Trigonal InAlBi2 from first principles

This crystal was modelled from InGaBi2 (P3m1; itself made from GaN by substitution) by replacing Ga by Al.

Method
Structure relaxed by PBEsol in the program Quantum ESPRESSO. Relaxed separately: the machine-learned potential SevenNet-l3i5, r2SCAN (VASP) and PBE (GPAW).

Computing times, on virtual CPUs of a shared server
Method | k-points | One run
PBEsol (Quantum ESPRESSO) | 10×10×5 | 99 s on 6 CPUs
PBE (GPAW) | 10×10×5 | not given
r2SCAN (VASP) | 10×10×5 | not given
HSE06 (VASP) | 6×6×3 | not given
SevenNet-l3i5 | n/a | under 1 s on 1 CPU
One run is the wall time to compute the 4-atom cell from scratch, at fixed geometry with those k-points, plus any analysis of its bands, orbitals and charges, which differs between methods.

The density of states is a broadened average over interpolated bands, and can be 20% or more from the value at the Fermi level itself. The orbitals' densities at the program's own Fermi level add up to more than the PBEsol density of states. Two such values in three are over 10% too low, and some by half.

Structure
The crystal is trigonal (P3m1). Its primitive cell in POSCAR format:
InAlBi2
1.0
4.608 0 0
-2.304 3.9906 0
0 0 7.5878
Al In Bi
1 1 2
Direct
0 0 0.4982
0.6667 0.3333 0.0032
0 0 0.8617
0.6667 0.3333 0.3869

Stability
At 0 K, SevenNet-l3i5 finds no imaginary vibration in a supercell of 32 atoms. In PBEsol it is unstable against its elements.

Properties
Formation energy (eV/atom): PBEsol gives 0.106, SevenNet-l3i5 gives 0.065, r2SCAN gives 0.001, PBE gives 0.048
Volume per atom (Å³): PBEsol gives 34.88, SevenNet-l3i5 gives 37.11, r2SCAN gives 35.53, PBE gives 36.40
Bulk modulus (GPa): SevenNet-l3i5 gives 33
Density of states at E_F (states/eV per atom): PBEsol gives 0.04, r2SCAN gives 0.02, PBE gives 0.04

It has no band gap in PBEsol, and the states at the Fermi level are mainly Bi p.